Computed properties of Ba4F4ICl3 (I4mm)

Ba4F4ICl3 was modelled from BaFI (P4/nmm) by replacing 75% of the I by Cl in an ordered pattern.

Structure relaxed by PBEsol in the program Quantum ESPRESSO. Also run on that structure: the hybrid HSE06@PBE (GPAW) and r2SCAN+D4 (VASP). Relaxed separately: the machine-learned potential SevenNet-l3i5.

Computing times, on virtual CPUs of a shared server
Method | k-points | One run
PBEsol (Quantum ESPRESSO) | 4×4×4 | 2.4 min on 6 CPUs
r2SCAN+D4 (VASP) | 4×4×4 | not given
HSE06@PBE (GPAW) | 3×3×3 | not given
SevenNet-l3i5 | n/a | 1.3 s on 1 CPU
One run is the wall time to compute the 12-atom cell from scratch, at fixed geometry with those k-points, plus any analysis of its bands, orbitals and charges, which differs between methods.

Spin-orbit coupling is left out of the properties listed below, though the crystal holds I. The formation energy's elemental references include the I2 molecule.

Tetragonal, I4mm (No. 107), with a = 6.270 Å, c = 14.839 Å
F 8c (0.246, 0.246, 0.2510)
I 2a (0, 0, 0.0645)
Cl 2a (0, 0, 0.5813), 4b (0, 1/2, 0.4218)
Ba 4b (0, 1/2, 0.1545), 2a (0, 0, 0.8400), 2a (0, 0, 0.3575)

At 0 K, PBEsol finds no imaginary vibration at the zone centre. Its PBEsol energy of mixing from BaFI and BaFCl in the P4/nmm structure is +28 meV/atom.

Property | Method and value
Band gap (eV) | PBEsol gives 4.58, HSE06@PBE gives 5.82, r2SCAN+D4 gives 5.19
Formation energy (eV/atom) | PBEsol gives −3.217, SevenNet-l3i5 gives −3.206
Volume per atom (Å³) | PBEsol gives 24.31, SevenNet-l3i5 gives 26.17
Bulk modulus (GPa) | SevenNet-l3i5 gives 30

In PBEsol the gap is direct in this ordered cell; the valence edge is mainly I p and Cl p; the conduction edge is mainly Ba d.